Crystal record: HfNbTi2O8 (P-4m2)

HfNbTi2O8 was built from HfZrTi2O8 (P-4m2; itself made from HfO2 by substitution) by replacing Zr by Nb.

Method
We optimised the atoms and lattice with plane-wave PBE in VASP, keeping the symmetry. For comparison we relaxed it with the machine-learned potential SevenNet-l3i5.

Computing times, on virtual CPUs of a shared server
Method | k-points | One run
PBE (VASP) | 8×8×3 | 3.5 min on 4 CPUs
SevenNet-l3i5 | n/a | 1.1 s on 1 CPU
One run is the wall time to compute the 12-atom cell from scratch, at fixed geometry with those k-points, plus any analysis of its bands, orbitals and charges, which differs between methods.

A machine-learned potential finds that this structure, once disturbed, distorts and gains at least 89 meV per atom. The density of states is a broadened average over interpolated bands, and can be 20% or more from the value at the Fermi level itself. The orbitals' densities at the program's own Fermi level add up to more than the PBE density of states. Two such values in three are over 10% too low, and some by half. PBE often misses the gap of magnetic compounds like this one. The spins were started parallel, and another order may lie lower.

Structure
The crystal is tetragonal, P-4m2 (No. 115), with a = 3.493 Å, c = 10.441 Å. Its sites are O 2g (0, 1/2, 0.3351), 2g (1/2, 0, 0.4049), 2g (1/2, 0, 0.1609), 2g (0, 1/2, 0.0850); Ti 2f (1/2, 1/2, 0.2543); Nb 1a (0, 0, 0); Hf 1d (0, 0, 1/2).

Properties
Method | Formation energy (eV/atom) | Spin moment per atom (μB) | Volume per atom (Å³) | Density of states within 0.4 eV of E_F (states/eV per atom)
PBE | −2.931 | 0.08 | 10.62 | 0.34
SevenNet-l3i5 | −2.882 | n/a | 10.71 | n/a

It has no band gap in PBE, and the states at the Fermi level are mainly Ti d and Nb d. Local-orbital PBE in the program CP2K has no result, as it didn't converge within the allowed steps.

Stability
At 0 K, SevenNet-l3i5 finds it unstable, with imaginary vibration at the zone centre (down to 104i cm⁻¹).